Monoclinic NbW3Cr4P8 from first principles

NbW3Cr4P8 was modelled from NbW3Mo4P8 (Pm; itself made from MoP by substitution) by replacing Mo by Cr.

The DFT code relaxed the cell in PBEsol, with the DFT code's soft PAW datasets, plane waves to 420 eV, Gaussian smearing of 0.1 eV. A copy was also relaxed with the machine-learned potential MACE-MPA-0 and r2SCAN.

Computing times, on virtual CPUs of a shared Intel Xeon (Granite Rapids) server
Method | k-points | One run
PBEsol | 5×9×2 | 2.7 min on 1 CPU
r2SCAN | 5×9×2 | 2.1 min on 1 CPU
MACE-MPA-0 | n/a | under 1 s on 1 CPU
One run is the wall time to compute the 16-atom cell from scratch, at fixed geometry with those k-points, plus any analysis of its bands, orbitals and charges, which differs between methods.

The density of states is a broadened average over interpolated bands, and can be 20% or more from the value at the Fermi level itself. The properties listed below are for a state with no moment on Cr. The formation energy's elemental references include orthorhombic P.

The crystal is monoclinic (Pm). Its primitive cell in extended XYZ format, in Å:
16
Lattice="-5.4517 0 -0.0007 0 -3.1493 0 0.0015 0 12.4019" pbc="T T T"
P -3.684 0 1.623
P -3.622 0 4.476
P -3.576 0 7.818
P -3.619 0 10.879
P -0.86 -1.575 1.58
P -0.926 -1.575 4.467
P -0.975 -1.575 7.813
P -0.895 -1.575 10.948
Nb -5.444 0 6.154
Cr -5.432 0 0.053
Cr -0.014 0 3.043
Cr -2.72 -1.575 3.04
Cr -2.714 -1.575 9.36
W -0.008 0 9.358
W -2.742 -1.575 0.056
W -2.738 -1.575 6.142

At 0 K, MACE-MPA-0 finds no imaginary vibration in a supercell of 64 atoms.

Property | Method and value
Formation energy (eV/atom) | PBEsol gives −0.609, MACE-MPA-0 gives −0.469, r2SCAN gives −0.468
Volume per atom (Å³) | PBEsol gives 13.31, MACE-MPA-0 gives 13.54, r2SCAN gives 13.56
Bulk modulus (GPa) | MACE-MPA-0 gives 171
Density of states within 0.4 eV of E_F (states/eV per atom) | PBEsol gives 0.54, r2SCAN gives 0.50

It has no band gap in PBEsol, and the states at the Fermi level are mainly Cr d and W d.